Trigonal NbZrC from first principles

NbZrC was modelled from TaVC (P3m1; itself made from Ta2C by substitution) by replacing Ta by Nb, then replacing V by Zr.

Method
We optimised the atoms and lattice with plane-wave PBE in VASP, keeping the symmetry. For comparison we relaxed it with the machine-learned potential SevenNet-l3i5 and r2SCAN (VASP).

Computing times, on virtual CPUs of a shared server
Method | k-points | One run
PBE (VASP) | 13×13×8 | 50 s on 1 CPU
r2SCAN (VASP) | 13×13×8 | 2.8 min on 1 CPU
SevenNet-l3i5 | n/a | 1.2 s on 1 CPU
One run is the wall time to compute the 3-atom cell from scratch, at fixed geometry with those k-points, plus any analysis of its bands, orbitals and charges, which differs between methods.

The density of states is a broadened average over interpolated bands, and can be 20% or more from the value at the Fermi level itself. The formation energy's elemental references include diamond-cubic C. The Fermi velocity is from interpolated bands, which at times puts it 10 to 20% too low.

Structure
{"space_group": "P3m1 (No. 156)", "abc_angstrom": [3.213, 3.213, 5.192], "angles": [90, 90, 120], "sites": [["C", "1a", 0, 0, 0.9884], ["Zr", "1b", 0.3333, 0.6667, 0.2516], ["Nb", "1c", 0.6667, 0.3333, 0.76]]}

Properties
Property | PBE | SevenNet-l3i5 | r2SCAN
Formation energy (eV/atom) | −0.562 | −0.578 | −0.638
Volume per atom (Å³) | 15.47 | 15.83 | 15.45
Bulk modulus (GPa) | n/a | 150 | n/a
Density of states at E_F (states/eV per atom) | 1.01 | n/a | 0.97
Mean Fermi velocity (10⁵ m/s) | 2.7 | n/a | 2.8

It has no band gap in PBE, and the states at the Fermi level are mainly Nb d and Zr d.

Stability
At 0 K, SevenNet-l3i5 finds no imaginary vibration in a supercell of 24 atoms.